Relaxed structures: GaAlN2

Biaxial strain was applied to GaAlN2 in the (0001) plane. Positive strain is tensile. The atoms and the rest of the lattice relaxed, so that the only stress is the imposed one.

GaAlN2 (P3m1), +1.5% biaxial strain in the (0001) plane, relaxed in PBEsol (VASP):
{"group": "P3m1", "cell": {"a": 3.194, "c": 15.158}, "sites": [["Al", "1a", 0, 0, 0.3313], ["Al", "1a", 0, 0, 0.9978], ["Al", "1b", "1/3", "2/3", 0.8354], ["Ga", "1a", 0, 0, 0.6691], ["Ga", "1b", "1/3", "2/3", 0.1652], ["Ga", "1b", "1/3", "2/3", 0.4985], ["N", "1a", 0, 0, 0.1234], ["N", "1a", 0, 0, 0.4569], ["N", "1a", 0, 0, 0.7989], ["N", "1b", "1/3", "2/3", 0.2949], ["N", "1b", "1/3", "2/3", 0.628], ["N", "1b", "1/3", "2/3", 0.9608]]}

GaAlN2 (P3m1), +3% biaxial strain in the (0001) plane, relaxed in PBEsol (VASP):
{"group": "P3m1", "cell": {"a": 3.241, "c": 15.033}, "sites": [["Al", "1a", 0, 0, 0.3306], ["Al", "1a", 0, 0, 0.9972], ["Al", "1b", "1/3", "2/3", 0.8349], ["Ga", "1a", 0, 0, 0.6685], ["Ga", "1b", "1/3", "2/3", 0.1644], ["Ga", "1b", "1/3", "2/3", 0.4978], ["N", "1a", 0, 0, 0.124], ["N", "1a", 0, 0, 0.4575], ["N", "1a", 0, 0, 0.7996], ["N", "1b", "1/3", "2/3", 0.2954], ["N", "1b", "1/3", "2/3", 0.6287], ["N", "1b", "1/3", "2/3", 0.9614]]}

GaAlN2 (P3m1), +4.5% biaxial strain in the (0001) plane, relaxed in PBEsol (VASP):
{"group": "P3m1", "cell": {"a": 3.288, "c": 14.902}, "sites": [["Al", "1a", 0, 0, 0.33], ["Al", "1a", 0, 0, 0.9965], ["Al", "1b", "1/3", "2/3", 0.8344], ["Ga", "1a", 0, 0, 0.668], ["Ga", "1b", "1/3", "2/3", 0.1637], ["Ga", "1b", "1/3", "2/3", 0.497], ["N", "1a", 0, 0, 0.1246], ["N", "1a", 0, 0, 0.4581], ["N", "1a", 0, 0, 0.8004], ["N", "1b", "1/3", "2/3", 0.2959], ["N", "1b", "1/3", "2/3", 0.6295], ["N", "1b", "1/3", "2/3", 0.962]]}

GaAlN2 (P3m1), +4.5% biaxial strain in the (0001) plane, other dimensions held, relaxed in PBEsol (VASP):
{"group": "P3m1", "cell": {"a": 3.288, "c": 15.278}, "sites": [["Al", "1a", 0, 0, 0.331], ["Al", "1a", 0, 0, 0.9975], ["Al", "1b", "1/3", "2/3", 0.8352], ["Ga", "1a", 0, 0, 0.6686], ["Ga", "1b", "1/3", "2/3", 0.1646], ["Ga", "1b", "1/3", "2/3", 0.498], ["N", "1a", 0, 0, 0.1238], ["N", "1a", 0, 0, 0.4573], ["N", "1a", 0, 0, 0.7993], ["N", "1b", "1/3", "2/3", 0.2952], ["N", "1b", "1/3", "2/3", 0.6285], ["N", "1b", "1/3", "2/3", 0.9611]]}
